Relaxed structures: LaAgAl3

Films of LaAgAl3 with (100) faces were cut to different thicknesses. Each has the bulk's composition, and bare surfaces. The in-plane lattice was held at the bulk's, and all atoms relaxed.

The (100) surface of LaAgAl3 (I4mm), 6.6 Å film, relaxed in PBE:
15
Lattice="11.1386 0 0 0 4.3729 0 0 0 17.3729" pbc="T T F"
Al 2.901 0 6.272
Al 1.399 2.186 6.371
La 5.36 2.186 6.555
Ag 9.885 2.186 6.659
Al 8.402 0 6.946
La 0.305 0 8.686
Ag 3.991 0 8.686
Al 6.457 0 8.686
Al 2.696 2.186 8.686
Al 8.095 2.186 8.686
Al 8.402 0 10.427
Ag 9.885 2.186 10.714
La 5.36 2.186 10.818
Al 1.399 2.186 11.002
Al 2.901 0 11.101

The (100) surface of LaAgAl3 (I4mm), 8.7 Å film, relaxed in PBE:
20
Lattice="11.1386 0 0 0 4.3729 0 0 0 19.5593" pbc="T T F"
Al 1.385 2.186 6.372
Ag 9.806 2.186 6.387
Al 2.93 0 6.502
Al 8.2 0 6.517
La 5.521 2.186 6.573
La 0.085 0 8.538
Al 8.26 2.186 8.559
Al 6.689 0 8.714
Al 2.734 2.186 8.695
Ag 4.158 0 8.839
Ag 9.727 2.186 10.721
Al 1.12 2.186 10.846
Al 8.303 0 10.864
Al 2.69 0 11.001
La 5.654 2.186 11.021
La 11.091 0 12.986
Al 2.631 2.186 13.042
Al 8.499 2.186 13.057
Ag 4.236 0 13.172
Al 6.955 0 13.187

The (100) surface of LaAgAl3 (I4mm), 10.9 Å film, relaxed in PBE:
25
Lattice="11.1386 0 0 0 4.3729 0 0 0 21.7457" pbc="T T F"
Al 1.37 2.186 6.386
Ag 9.81 2.186 6.407
Al 2.885 0 6.461
Al 8.243 0 6.491
La 5.564 2.186 6.547
La 0.072 0 8.594
Al 8.311 2.186 8.601
Ag 4.177 0 8.732
Al 6.735 0 8.664
Al 2.712 2.186 8.712
Al 2.692 0 10.873
Al 8.303 0 10.873
Al 1.088 2.186 10.873
La 5.68 2.186 10.873
Ag 9.682 2.186 10.873
Ag 4.177 0 13.014
Al 2.712 2.186 13.034
Al 6.735 0 13.082
Al 8.311 2.186 13.145
La 0.072 0 13.152
La 5.564 2.186 15.198
Al 2.885 0 15.285
Al 8.243 0 15.254
Ag 9.81 2.186 15.339
Al 1.37 2.186 15.36

The (100) surface of LaAgAl3 (I4mm), 13.1 Å film, relaxed in PBE:
30
Lattice="11.1386 0 0 0 4.3729 0 0 0 23.9322" pbc="T T F"
Al 2.899 0 6.444
Al 1.391 2.186 6.374
Ag 9.819 2.186 6.401
Al 8.23 0 6.492
La 5.559 2.186 6.557
La 0.103 0 8.563
Al 8.303 2.186 8.571
Ag 4.179 0 8.733
Al 6.73 0 8.689
Al 2.736 2.186 8.709
Al 1.118 2.186 10.835
Ag 9.703 2.186 10.791
Al 2.729 0 10.906
Al 8.294 0 10.897
La 5.643 2.186 10.906
La 0.074 0 13.026
Al 2.724 2.186 13.036
Al 8.298 2.186 13.026
Ag 4.133 0 13.141
Al 6.687 0 13.097
Al 8.305 0 15.223
Al 1.161 2.186 15.243
Ag 9.748 2.186 15.199
Al 2.734 0 15.361
La 5.673 2.186 15.369
La 11.128 0 17.375
Al 2.661 2.186 17.44
Ag 4.25 0 17.531
Al 8.468 2.186 17.488
Al 6.961 0 17.558
